Relaxed structures: V7Ru

In V7Ru, every V atom was replaced by Ti, Cr, Mn or Hf. Each began in the structure of V7Ru, and the atoms and the lattice relaxed within its symmetry.

V7Ru (I4/mmm), relaxed in PBEsol (VASP):
{"group": "I4/mmm", "cell": {"a": 4.181, "c": 11.798}, "sites": [["Ru", "2b", 0, 0, 0.5], ["V", "2a", 0, 0, 0], ["V", "4e", 0, 0, 0.2453], ["V", "8g", 0, 0.5, 0.1253]]}

V7Ru (I4/mmm), relaxed in LDA (GPAW):
{"group": "I4/mmm", "cell": {"a": 4.141, "c": 11.711}, "sites": [["Ru", "2b", 0, 0, 0.5], ["V", "2a", 0, 0, 0], ["V", "4e", 0, 0, 0.2456], ["V", "8g", 0, 0.5, 0.1256]]}

Cr7Ru (I4/mmm), spin-polarized, relaxed in PBEsol (VASP):
{"group": "I4/mmm", "cell": {"a": 4.009, "c": 11.449}, "sites": [["Cr", "2a", 0, 0, 0], ["Cr", "4e", 0, 0, 0.2494], ["Cr", "8g", 0, 0.5, 0.1303], ["Ru", "2b", 0, 0, 0.5]]}

Mn7Ru (I4/mmm), not the ground state, relaxed in PBEsol (VASP) (doubtful):
{"group": "I4/mmm", "cell": {"a": 3.506, "c": 14.014}, "sites": [["Mn", "2a", 0, 0, 0], ["Mn", "4e", 0, 0, 0.2496], ["Mn", "8g", 0, 0.5, 0.13], ["Ru", "2b", 0, 0, 0.5]]}

Hf7Ru (I4/mmm), unstable to distortion according to a learned potential, relaxed in PBEsol (VASP):
{"group": "I4/mmm", "cell": {"a": 4.791, "c": 13.882}, "sites": [["Hf", "2a", 0, 0, 0], ["Hf", "4e", 0, 0, 0.2429], ["Hf", "8g", 0, 0.5, 0.1122], ["Ru", "2b", 0, 0, 0.5]]}

Hf7Ru (I4/mmm), unstable to distortion according to a learned potential, relaxed in LDA (GPAW):
{"group": "I4/mmm", "cell": {"a": 4.743, "c": 13.778}, "sites": [["Hf", "2a", 0, 0, 0], ["Hf", "4e", 0, 0, 0.2437], ["Hf", "8g", 0, 0.5, 0.1128], ["Ru", "2b", 0, 0, 0.5]]}

Mn7Ru (I4/mmm), held on the lattice of V7Ru, spin-polarized, relaxed in r2SCAN (VASP):
{"group": "I4/mmm", "cell": {"a": 4.216, "c": 11.892}, "sites": [["Mn", "2a", 0, 0, 0], ["Mn", "4e", 0, 0, 0.2507], ["Mn", "8g", 0, 0.5, 0.1233], ["Ru", "2b", 0, 0, 0.5]]}

Mn7Ru (I4/mmm), held on the lattice of V7Ru, spin-polarized, relaxed in PBEsol (VASP):
{"group": "I4/mmm", "cell": {"a": 4.181, "c": 11.798}, "sites": [["Mn", "2a", 0, 0, 0], ["Mn", "4e", 0, 0, 0.2468], ["Mn", "8g", 0, 0.5, 0.1304], ["Ru", "2b", 0, 0, 0.5]]}
